Relaxed structures: CdS

A uniaxial stress strained CdS along [0001]. Positive strain is tensile. The atoms and the rest of the lattice relaxed, so that the only stress is the imposed one.

CdS (P63mc), relaxed in SCAN (GPAW):
{"group": "P6_3mc", "cell": {"a": 4.147, "c": 6.745}, "sites": [["Cd", "2b", "1/3", "2/3", 0.9991], ["S", "2b", "1/3", "2/3", 0.3759]]}

CdS (P63mc), relaxed in LDA (CP2K):
{"group": "P6_3mc", "cell": {"a": 4.105, "c": 6.697}, "sites": [["Cd", "2b", "1/3", "2/3", 0.9997], ["S", "2b", "1/3", "2/3", 0.3754]]}

CdS (P63mc), -2% uniaxial strain along [0001], relaxed in r2SCAN (our DFT code):
{"group": "P6_3mc", "cell": {"a": 4.192, "c": 6.631}, "sites": [["Cd", "2b", "1/3", "2/3", 0.9958], ["S", "2b", "1/3", "2/3", 0.3792]]}

CdS (P63mc), -2% uniaxial strain along [0001], relaxed in PBEsol (our DFT code):
{"group": "P6_3mc", "cell": {"a": 4.151, "c": 6.575}, "sites": [["Cd", "2b", "1/3", "2/3", 0.996], ["S", "2b", "1/3", "2/3", 0.379]]}

CdS (P63mc), -2% uniaxial strain along [0001], relaxed in SCAN (GPAW):
{"group": "P6_3mc", "cell": {"a": 4.174, "c": 6.61}, "sites": [["Cd", "2b", "1/3", "2/3", 0.9959], ["S", "2b", "1/3", "2/3", 0.3791]]}

CdS (P63mc), -2% uniaxial strain along [0001], relaxed in LDA (CP2K):
{"group": "P6_3mc", "cell": {"a": 4.132, "c": 6.564}, "sites": [["Cd", "2b", "1/3", "2/3", 0.9965], ["S", "2b", "1/3", "2/3", 0.3785]]}

CdS (P63mc), -1% uniaxial strain along [0001], relaxed in r2SCAN (our DFT code):
{"group": "P6_3mc", "cell": {"a": 4.178, "c": 6.698}, "sites": [["Cd", "2b", "1/3", "2/3", 0.9975], ["S", "2b", "1/3", "2/3", 0.3775]]}

CdS (P63mc), -1% uniaxial strain along [0001], relaxed in PBEsol (our DFT code):
{"group": "P6_3mc", "cell": {"a": 4.138, "c": 6.642}, "sites": [["Cd", "2b", "1/3", "2/3", 0.9976], ["S", "2b", "1/3", "2/3", 0.3774]]}

CdS (P63mc), -1% uniaxial strain along [0001], relaxed in SCAN (GPAW):
{"group": "P6_3mc", "cell": {"a": 4.161, "c": 6.678}, "sites": [["Cd", "2b", "1/3", "2/3", 0.9976], ["S", "2b", "1/3", "2/3", 0.3774]]}

CdS (P63mc), -1% uniaxial strain along [0001], relaxed in LDA (CP2K):
{"group": "P6_3mc", "cell": {"a": 4.118, "c": 6.631}, "sites": [["Cd", "2b", "1/3", "2/3", 0.9981], ["S", "2b", "1/3", "2/3", 0.3769]]}

CdS (P63mc), +1% uniaxial strain along [0001], relaxed in r2SCAN (our DFT code):
{"group": "P6_3mc", "cell": {"a": 4.151, "c": 6.834}, "sites": [["Cd", "2b", "1/3", "2/3", 0.0005], ["S", "2b", "1/3", "2/3", 0.3745]]}

CdS (P63mc), +1% uniaxial strain along [0001], relaxed in PBEsol (our DFT code):
{"group": "P6_3mc", "cell": {"a": 4.111, "c": 6.776}, "sites": [["Cd", "2b", "1/3", "2/3", 0.0007], ["S", "2b", "1/3", "2/3", 0.3743]]}

CdS (P63mc), +1% uniaxial strain along [0001], relaxed in SCAN (GPAW):
{"group": "P6_3mc", "cell": {"a": 4.134, "c": 6.812}, "sites": [["Cd", "2b", "1/3", "2/3", 0.0006], ["S", "2b", "1/3", "2/3", 0.3744]]}

CdS (P63mc), +1% uniaxial strain along [0001], relaxed in LDA (CP2K):
{"group": "P6_3mc", "cell": {"a": 4.091, "c": 6.764}, "sites": [["Cd", "2b", "1/3", "2/3", 0.0011], ["S", "2b", "1/3", "2/3", 0.3739]]}

CdS (P63mc), +2% uniaxial strain along [0001], relaxed in r2SCAN (our DFT code):
{"group": "P6_3mc", "cell": {"a": 4.137, "c": 6.901}, "sites": [["Cd", "2b", "1/3", "2/3", 0.0019], ["S", "2b", "1/3", "2/3", 0.3731]]}

CdS (P63mc), +2% uniaxial strain along [0001], relaxed in PBEsol (our DFT code):
{"group": "P6_3mc", "cell": {"a": 4.098, "c": 6.844}, "sites": [["Cd", "2b", "1/3", "2/3", 0.0021], ["S", "2b", "1/3", "2/3", 0.3729]]}

CdS (P63mc), +2% uniaxial strain along [0001], relaxed in SCAN (GPAW):
{"group": "P6_3mc", "cell": {"a": 4.121, "c": 6.88}, "sites": [["Cd", "2b", "1/3", "2/3", 0.002], ["S", "2b", "1/3", "2/3", 0.373]]}

CdS (P63mc), +2% uniaxial strain along [0001], relaxed in LDA (CP2K):
{"group": "P6_3mc", "cell": {"a": 4.078, "c": 6.831}, "sites": [["Cd", "2b", "1/3", "2/3", 0.0025], ["S", "2b", "1/3", "2/3", 0.3725]]}

CdS (P63mc), +2% uniaxial strain along [0001], other dimensions held, relaxed in r2SCAN (our DFT code):
{"group": "P6_3mc", "cell": {"a": 4.164, "c": 6.901}, "sites": [["Cd", "2b", "1/3", "2/3", 0.0011], ["S", "2b", "1/3", "2/3", 0.3739]]}

CdS (P63mc), +2% uniaxial strain along [0001], other dimensions held, relaxed in PBEsol (our DFT code):
{"group": "P6_3mc", "cell": {"a": 4.124, "c": 6.844}, "sites": [["Cd", "2b", "1/3", "2/3", 0.0013], ["S", "2b", "1/3", "2/3", 0.3737]]}

CdS (P63mc), +2% uniaxial strain along [0001], other dimensions held, relaxed in SCAN (GPAW):
{"group": "P6_3mc", "cell": {"a": 4.147, "c": 6.88}, "sites": [["Cd", "2b", "1/3", "2/3", 0.0012], ["S", "2b", "1/3", "2/3", 0.3738]]}

CdS (P63mc), +2% uniaxial strain along [0001], other dimensions held, relaxed in LDA (CP2K):
{"group": "P6_3mc", "cell": {"a": 4.105, "c": 6.831}, "sites": [["Cd", "2b", "1/3", "2/3", 0.0017], ["S", "2b", "1/3", "2/3", 0.3733]]}
